Crystal record: Mg2Sc6Fe3Co (I4mm)

Mg2Sc6Fe3Co was modelled from MgSc3Ru2 (P4/mmm) by replacing Ru by Co, then replacing 75% of the Co by Fe in an ordered pattern.

The DFT code relaxed the cell in r2SCAN, with the DFT code's soft PAW datasets, plane waves to 500 eV, Gaussian smearing of 0.1 eV. A copy was also relaxed with PBEsol and the machine-learned potential PET-OMat-S.

Computing times, on virtual CPUs of a shared AMD EPYC server
Method | k-points | One run
r2SCAN | 7×7×7 | 2.1 min on 1 CPU
PBEsol | 7×7×7 | 75 s on 1 CPU
PET-OMat-S | n/a | under 1 s on 1 CPU
One run is the wall time to compute the 12-atom cell from scratch, at fixed geometry with those k-points, plus any analysis of its bands, orbitals and charges, which differs between methods.

The properties listed below are for a state with no moment on Co or Fe. The density of states is a broadened average over interpolated bands, and can be 20% or more from the value at the Fermi level itself.

Property | Method and value
Formation energy (eV/atom) | r2SCAN gives −0.026, PBEsol gives −0.164, PET-OMat-S gives −0.155
Volume per atom (Å³) | r2SCAN gives 17.81, PBEsol gives 17.33, PET-OMat-S gives 18.03
Bulk modulus (GPa) | PBEsol gives 80, PET-OMat-S gives 68
Density of states within 0.4 eV of E_F (states/eV per atom) | r2SCAN gives 0.64, PBEsol gives 0.86

It has no band gap in r2SCAN, and the states at the Fermi level are mainly Sc d and Fe d.

At 0 K, r2SCAN finds no imaginary vibration at the zone centre. Its r2SCAN energy of mixing from MgSc3Co2 and MgSc3Fe2 in the P4/mmm structure is +5 meV/atom.

{"space_group": "I4mm (No. 107)", "abc_angstrom": [4.441, 4.441, 21.676], "angles": [90, 90, 90], "sites": [["Mg", "2a", 0, 0, 0.2498], ["Mg", "2a", 0, 0, 0.7512], ["Sc", "4b", 0, 0.5, 0.4988], ["Sc", "4b", 0, 0.5, 0.1394], ["Sc", "4b", 0, 0.5, 0.361], ["Fe", "2a", 0, 0, 0.0745], ["Co", "2a", 0, 0, 0.5738], ["Fe", "2a", 0, 0, 0.4261], ["Fe", "2a", 0, 0, 0.9262]]}